Relaxed structures: LiIr2AgO6

In LiIr2AgO6, every Ag atom was replaced by Na, Cu or Au. Each began in the structure of LiIr2AgO6, and the atoms and the lattice relaxed within its symmetry.

LiIr2AgO6 (R3), relaxed in mBEEF (VASP):
{"group": "R3", "cell": {"a": 5.255, "c": 13.261}, "sites": [["Ag", "3a", 0, 0, 0.2557], ["Ir", "3a", 0, 0, 0.0067], ["Ir", "3a", 0, 0, 0.5043], ["Li", "3a", 0, 0, 0.7563], ["O", "9b", 0.0001, 0.3735, 0.7555], ["O", "9b", 0.0674, 0.7339, 0.5887]]}

LiIr2NaO6 (R3), relaxed in mBEEF (VASP):
{"group": "R3", "cell": {"a": 5.239, "c": 12.91}, "sites": [["Ir", "3a", 0, 0, 0.4939], ["Ir", "3a", 0, 0, 0.9948], ["Li", "3a", 0, 0, 0.2435], ["Na", "3a", 0, 0, 0.7467], ["O", "9b", 0, 0.6004, 0.7443], ["O", "9b", 0.0408, 0.3336, 0.5776]]}

LiIr2CuO6 (R3), relaxed in mBEEF (VASP):
{"group": "R3", "cell": {"a": 5.082, "c": 13.413}, "sites": [["Cu", "3a", 0, 0, 0.7447], ["Ir", "3a", 0, 0, 0.4996], ["Ir", "3a", 0, 0, 0.9948], ["Li", "3a", 0, 0, 0.2179], ["O", "9b", 0.0038, 0.6323, 0.7486], ["O", "9b", 0.0285, 0.3338, 0.5805]]}

LiIr2AuO6 (R3), unstable to distortion according to a learned potential, relaxed in mBEEF (VASP):
{"group": "R3", "cell": {"a": 5.198, "c": 13.704}, "sites": [["Au", "3a", 0, 0, 0.7447], ["Ir", "3a", 0, 0, 0.4984], ["Ir", "3a", 0, 0, 0.9918], ["Li", "3a", 0, 0, 0.2379], ["O", "9b", 0.0011, 0.6063, 0.7456], ["O", "9b", 0.0368, 0.3338, 0.5783]]}

LiIr2CuO6 (R3), held on the lattice of LiIr2AgO6, relaxed in PBEsol (VASP):
{"group": "R3", "cell": {"a": 5.29, "c": 13.076}, "sites": [["Cu", "3a", 0, 0, 0.7447], ["Ir", "3a", 0, 0, 0.4963], ["Ir", "3a", 0, 0, 0.9929], ["Li", "3a", 0, 0, 0.2424], ["O", "9b", 0.0003, 0.6349, 0.7447], ["O", "9b", 0.035, 0.3334, 0.5779]]}

LiIr2CuO6 (R3), held on the lattice of LiIr2AgO6, relaxed in mBEEF (VASP):
{"group": "R3", "cell": {"a": 5.254, "c": 13.266}, "sites": [["Cu", "3a", 0, 0, 0.7448], ["Ir", "3a", 0, 0, 0.4965], ["Ir", "3a", 0, 0, 0.9931], ["Li", "3a", 0, 0, 0.2408], ["O", "9b", 0.0007, 0.6311, 0.745], ["O", "9b", 0.0353, 0.3335, 0.5781]]}
